Relaxed structures: OsFeSb3As

The amount of P in OsFeSb3As was varied, by putting it in place of one Sb atom (next to 2 Fe, 1 Os and 3 Sb) in cells of 24 and 12 atoms. In each cell the atoms and the lattice relaxed.

P substituting for Sb (next to 2 Fe, 1 Os and 3 Sb) in OsFeSb3As (Pm), 8.33% P, spin-polarized, relaxed in PBEsol (VASP):
24
Lattice="6.2147 0.0808 -5.682 -6.2147 0.0808 -5.682 0 6.2956 5.7177" pbc="T T T"
Sb -1.51 0.979 -7.415
P 1.554 1.011 -7.342
Sb 0 4.188 -6.604
Fe 0.135 0.192 -5.74
Fe 2.973 0.192 -5.74
Fe -3.092 0.16 -5.639
As 0.018 2.306 -4.656
As 3.089 2.306 -4.656
As -3.108 2.285 -4.639
Sb -1.59 5.567 -3.947
Sb 1.554 5.701 -3.781
Os -1.559 3.172 -2.932
Os 1.554 3.207 -2.934
Os 4.667 3.172 -2.932
Os -4.661 3.042 -2.833
Sb -1.597 0.899 -1.733
Sb 1.554 0.897 -1.731
Sb 0.009 4.125 -0.967
Sb 3.098 4.125 -0.967
Sb -3.108 4.108 -0.922
Fe -0.016 0.08 0.043
As 0.001 2.204 1.043
Sb -1.517 5.487 1.735
Sb 1.554 5.41 1.778

P substituting for Sb (next to 2 Fe, 1 Os and 3 Sb) in OsFeSb3As (Pm), 16.7% P, relaxed in PBEsol (VASP):
12
Lattice="-6.1416 0 0 -3.0708 -0.0543 5.6317 3.0708 6.3392 0.0646" pbc="T T T"
As -3.06 2.202 1.023
As -0.011 2.202 1.023
Sb 1.535 5.365 1.778
Sb -1.535 5.609 1.878
Os -1.535 3.122 2.732
Os -4.606 2.939 2.834
Sb -7.677 0.828 3.879
P -4.606 0.853 3.983
Sb -6.148 4.04 4.722
Sb -3.065 4.04 4.722
Fe -6.049 0.058 5.585
Fe -3.164 0.058 5.585
